Relaxed structures: ScZn3InO6

One point defect at a time was put into ScZn3InO6: O vacancy (site 4 of 6); Zn vacancy (site 3 of 3). The perfect cell has 33 atoms. Its lattice was held, and the atoms relaxed.

ScZn3InO6 (R3m), relaxed in r2SCAN+rVV10:
{"group": "R3m", "cell": {"a": 3.349, "c": 41.753}, "sites": [["In", "3a", 0, 0, 0.9999], ["O", "3a", 0, 0, 0.0846], ["O", "3a", 0, 0, 0.196], ["O", "3a", 0, 0, 0.3079], ["O", "3a", 0, 0, 0.6914], ["O", "3a", 0, 0, 0.8121], ["O", "3a", 0, 0, 0.9136], ["Sc", "3a", 0, 0, 0.8631], ["Zn", "3a", 0, 0, 0.1316], ["Zn", "3a", 0, 0, 0.2615], ["Zn", "3a", 0, 0, 0.7383]]}

A neutral O vacancy (site 4 of 6) in ScZn3InO6 (R3m), 33-atom cell, relaxed in r2SCAN:
32
Lattice="5.0332 2.9059 0 5.0332 -2.9059 0 -1.6777 -0.9686 -13.9604" pbc="T T T"
O 5.032 -2.902 -12.929
O 3.358 -0.003 -12.929
O 6.709 -0.001 -12.929
Zn 5.033 -2.897 -10.957
Zn 3.363 -0.004 -10.957
Zn 6.704 -0.004 -10.957
O 1.678 -0.968 -10.399
O 5.034 -0.968 -10.361
O 3.355 1.937 -10.399
Zn 1.678 -0.969 -8.43
Zn 5.033 -0.968 -8.374
Zn 3.355 1.937 -8.43
O 0 -0.006 -7.84
O 3.351 0.003 -7.84
O 6.716 0.003 -7.84
Sc 5.033 -2.852 -5.733
O 1.678 -0.969 -5.744
Sc 3.402 -0.027 -5.733
Sc 6.664 -0.027 -5.732
O 3.355 1.937 -5.744
O 0 -0.003 -3.641
O 3.353 0.002 -3.641
O 6.714 0.002 -3.64
Zn 5.033 -0.969 -3.071
Zn 1.678 -0.968 -3.034
Zn 3.356 1.937 -3.034
O 1.678 -0.967 -1.084
O 5.032 -0.97 -1.106
O 3.357 1.936 -1.084
In 5.033 -2.903 -0.019
In 3.358 -0.002 -0.019
In 6.708 -0.002 -0.027

A neutral O vacancy (site 4 of 6) in ScZn3InO6 (R3m), 33-atom cell, relaxed in PBEsol:
32
Lattice="5.025 2.9012 0 5.025 -2.9012 0 -1.675 -0.9671 -13.9648" pbc="T T T"
O 5.023 -2.896 -12.93
O 3.354 -0.004 -12.93
O 6.698 -0.001 -12.93
Zn 5.025 -2.89 -10.959
Zn 3.359 -0.006 -10.959
Zn 6.691 -0.005 -10.959
O 1.675 -0.967 -10.4
O 3.35 1.934 -10.4
O 5.025 -0.967 -10.349
Zn 1.675 -0.967 -8.432
Zn 5.025 -0.967 -8.359
Zn 3.35 1.934 -8.432
O 0 -0.01 -7.832
O 3.341 0.005 -7.832
O 6.709 0.005 -7.832
Sc 5.025 -2.854 -5.735
O 1.675 -0.967 -5.745
Sc 3.391 -0.024 -5.735
Sc 6.659 -0.024 -5.733
O 3.35 1.934 -5.745
O 0 -0.008 -3.651
O 3.343 0.004 -3.651
O 6.707 0.004 -3.65
Zn 5.024 -0.968 -3.089
Zn 1.675 -0.966 -3.037
Zn 3.351 1.934 -3.037
O 1.675 -0.965 -1.09
O 5.023 -0.968 -1.121
O 3.352 1.933 -1.09
In 5.025 -2.897 -0.022
In 3.354 -0.002 -0.022
In 6.696 -0.002 -0.032

A neutral O vacancy (site 4 of 6) in ScZn3InO6 (R3m), 33-atom cell, relaxed in r2SCAN+rVV10:
32
Lattice="5.0239 2.9006 0 5.0239 -2.9006 0 -1.6746 -0.9669 -13.9177" pbc="T T T"
O 5.023 -2.896 -12.888
O 3.352 -0.003 -12.888
O 6.697 -0.001 -12.888
Zn 5.024 -2.892 -10.921
Zn 3.357 -0.005 -10.921
Zn 6.691 -0.004 -10.921
O 1.674 -0.967 -10.369
O 3.349 1.933 -10.369
O 5.024 -0.967 -10.329
Zn 1.674 -0.967 -8.404
Zn 3.349 1.934 -8.404
Zn 5.024 -0.967 -8.348
O 0 -0.006 -7.819
O 3.344 0.003 -7.819
O 6.704 0.003 -7.818
Sc 5.024 -2.844 -5.716
O 1.675 -0.967 -5.728
Sc 3.398 -0.028 -5.716
Sc 6.65 -0.028 -5.714
O 3.349 1.934 -5.728
O 0 -0.003 -3.629
O 3.346 0.002 -3.629
O 6.702 0.002 -3.627
Zn 5.023 -0.967 -3.063
Zn 1.675 -0.966 -3.025
Zn 3.35 1.933 -3.025
O 1.675 -0.965 -1.081
O 5.022 -0.968 -1.103
O 3.351 1.933 -1.081
In 5.024 -2.898 -0.018
In 3.352 -0.001 -0.018
In 6.696 -0.002 -0.027

A neutral Zn vacancy (site 3 of 3) in ScZn3InO6 (R3m), 33-atom cell, spin-polarized, relaxed in r2SCAN (doubtful: the cell, or its vacuum, may be too small for this result):
32
Lattice="5.0332 2.9059 0 5.0332 -2.9059 0 -1.6777 -0.9686 -13.9604" pbc="T T T"
O 0.019 -0.036 -13.003
O 3.334 0.035 -13.003
O 6.714 0.002 -13.002
Zn 5.034 -2.885 -11.016
Zn 3.374 -0.01 -11.016
Zn 6.683 -0.016 -11.013
O 5.025 -0.973 -10.638
O 1.677 -0.97 -10.383
O 8.386 -0.969 -10.383
Zn 1.679 -0.961 -8.434
Zn 3.362 1.935 -8.434
O 2.919 -2.189 -7.451
O 2.113 0.722 -7.43
O 5.037 1.468 -7.43
Sc 6.729 0.01 -5.963
Sc 0.002 -0.028 -5.929
Sc 3.332 0.015 -5.929
O 5.029 -0.971 -5.816
O 1.68 -0.976 -5.291
O 8.383 -0.963 -5.291
O 5.036 -2.844 -3.575
O 3.411 -0.028 -3.575
O 6.654 -0.033 -3.58
Zn 1.681 -0.975 -3.213
Zn 8.384 -0.962 -3.213
Zn 5.036 -0.967 -3.082
O 1.68 -0.976 -1.212
O 8.383 -0.962 -1.212
O 5.046 -0.961 -1.101
In 0.001 0 -0.132
In 3.356 0.001 -0.132
In 6.714 0.002 -0.08

A neutral Zn vacancy (site 3 of 3) in ScZn3InO6 (R3m), 33-atom cell, spin-polarized, relaxed in PBEsol (doubtful: the cell, or its vacuum, may be too small for this result):
32
Lattice="5.025 2.9012 0 5.025 -2.9012 0 -1.675 -0.9671 -13.9648" pbc="T T T"
O 0.015 -0.033 -12.994
O 3.329 0.029 -12.994
O 6.709 0.005 -12.994
Zn 5.025 -2.875 -11.015
Zn 3.373 -0.013 -11.015
Zn 6.671 -0.017 -11.013
O 5.02 -0.97 -10.629
O 1.674 -0.968 -10.383
O 8.374 -0.967 -10.383
Zn 1.675 -0.962 -8.438
Zn 3.354 1.931 -8.438
O 2.876 -2.208 -7.465
O 2.144 0.699 -7.447
O 5.028 1.508 -7.447
O 5.022 -0.969 -5.87
Sc 0.003 -0.029 -5.917
Sc 3.326 0.017 -5.917
Sc 6.721 0.012 -5.943
O 1.679 -0.974 -5.311
O 8.372 -0.96 -5.311
O 5.026 -2.838 -3.595
O 3.406 -0.03 -3.595
O 6.641 -0.034 -3.598
Zn 1.676 -0.973 -3.203
Zn 8.371 -0.963 -3.203
Zn 5.026 -0.967 -3.079
O 1.678 -0.975 -1.201
O 8.37 -0.961 -1.201
O 5.037 -0.96 -1.105
In 0.002 -0.003 -0.124
In 3.349 0.003 -0.124
In 6.706 0.003 -0.072

A neutral Zn vacancy (site 3 of 3) in ScZn3InO6 (R3m), 33-atom cell, spin-polarized, relaxed in r2SCAN+rVV10 (doubtful: the cell, or its vacuum, may be too small for this result):
32
Lattice="5.0239 2.9006 0 5.0239 -2.9006 0 -1.6746 -0.9669 -13.9177" pbc="T T T"
O 0.02 -0.036 -12.965
O 3.328 0.035 -12.965
O 6.7 0.001 -12.964
Zn 5.024 -2.88 -10.979
Zn 3.367 -0.011 -10.979
Zn 6.669 -0.017 -10.977
O 5.015 -0.972 -10.595
O 1.673 -0.97 -10.352
O 8.37 -0.967 -10.352
Zn 1.676 -0.962 -8.408
Zn 3.354 1.932 -8.408
O 2.947 -2.166 -7.413
O 2.077 0.739 -7.401
O 5.027 1.429 -7.401
Sc 6.716 0.01 -5.953
Sc 0.002 -0.025 -5.928
Sc 3.328 0.014 -5.928
O 5.022 -0.968 -5.758
O 1.676 -0.973 -5.272
O 8.368 -0.962 -5.272
O 5.028 -2.842 -3.562
O 3.402 -0.026 -3.562
O 6.647 -0.029 -3.562
Zn 1.68 -0.971 -3.208
Zn 8.372 -0.96 -3.208
Zn 5.026 -0.966 -3.085
O 1.677 -0.974 -1.215
O 8.368 -0.961 -1.215
O 5.036 -0.96 -1.103
In 0.001 0.001 -0.135
In 3.35 0.001 -0.135
In 6.7 0.001 -0.084
